Relaxed structures: SnReSe2Te2

Hydrostatic pressure was applied to SnReSe2Te2. The atoms and the lattice relaxed at each pressure.

SnReSe2Te2 (Pm), at 1.5 GPa, relaxed in r2SCAN+rVV10 (VASP):
{"group": "Pm", "cell": {"a": 5.915, "b": 3.476, "c": 7.265, "beta": 95.68}, "sites": [["Re", "1a", 0.9837, 0, 0.9957], ["Se", "1a", 0.729, 0, 0.7041], ["Se", "1b", 0.7604, 0.5, 0.1463], ["Sn", "1b", 0.9745, 0.5, 0.5068], ["Te", "1a", 0.2828, 0, 0.297], ["Te", "1b", 0.2696, 0.5, 0.8501]]}

SnReSe2Te2 (Pm), at 1.5 GPa, relaxed in rev-vdW-DF2 (VASP):
{"group": "Pm", "cell": {"a": 5.814, "b": 3.465, "c": 7.395, "beta": 96.62}, "sites": [["Re", "1a", 0.9851, 0, 0.9956], ["Se", "1a", 0.7201, 0, 0.7092], ["Se", "1b", 0.754, 0.5, 0.1423], ["Sn", "1b", 0.973, 0.5, 0.5055], ["Te", "1a", 0.2926, 0, 0.2959], ["Te", "1b", 0.2753, 0.5, 0.8516]]}

SnReSe2Te2 (Pm), at 3 GPa, relaxed in r2SCAN+rVV10 (VASP):
{"group": "Pm", "cell": {"a": 5.802, "b": 3.451, "c": 7.246, "beta": 95.97}, "sites": [["Re", "1a", 0.9854, 0, 0.9962], ["Se", "1a", 0.7239, 0, 0.7041], ["Se", "1b", 0.7557, 0.5, 0.146], ["Sn", "1b", 0.9726, 0.5, 0.506], ["Te", "1a", 0.2883, 0, 0.2986], ["Te", "1b", 0.2741, 0.5, 0.8492]]}

SnReSe2Te2 (Pm), at 3 GPa, relaxed in rev-vdW-DF2 (VASP):
{"group": "Pm", "cell": {"a": 5.725, "b": 3.437, "c": 7.367, "beta": 96.88}, "sites": [["Re", "1a", 0.9863, 0, 0.9961], ["Se", "1a", 0.7161, 0, 0.7085], ["Se", "1b", 0.75, 0.5, 0.1425], ["Sn", "1b", 0.9715, 0.5, 0.5047], ["Te", "1a", 0.2973, 0, 0.2976], ["Te", "1b", 0.2788, 0.5, 0.8507]]}

SnReSe2Te2 (Pm), at 4.5 GPa, relaxed in r2SCAN+rVV10 (VASP):
{"group": "Pm", "cell": {"a": 5.716, "b": 3.428, "c": 7.228, "beta": 96.2}, "sites": [["Re", "1a", 0.9866, 0, 0.9965], ["Se", "1a", 0.72, 0, 0.704], ["Se", "1b", 0.752, 0.5, 0.1459], ["Sn", "1b", 0.9712, 0.5, 0.5054], ["Te", "1a", 0.2926, 0, 0.2998], ["Te", "1b", 0.2776, 0.5, 0.8484]]}

SnReSe2Te2 (Pm), at 4.5 GPa, relaxed in rev-vdW-DF2 (VASP):
{"group": "Pm", "cell": {"a": 5.657, "b": 3.41, "c": 7.344, "beta": 97.11}, "sites": [["Re", "1a", 0.9874, 0, 0.9966], ["Se", "1a", 0.713, 0, 0.708], ["Se", "1b", 0.7469, 0.5, 0.1425], ["Sn", "1b", 0.9701, 0.5, 0.504], ["Te", "1a", 0.3011, 0, 0.2992], ["Te", "1b", 0.2815, 0.5, 0.8497]]}
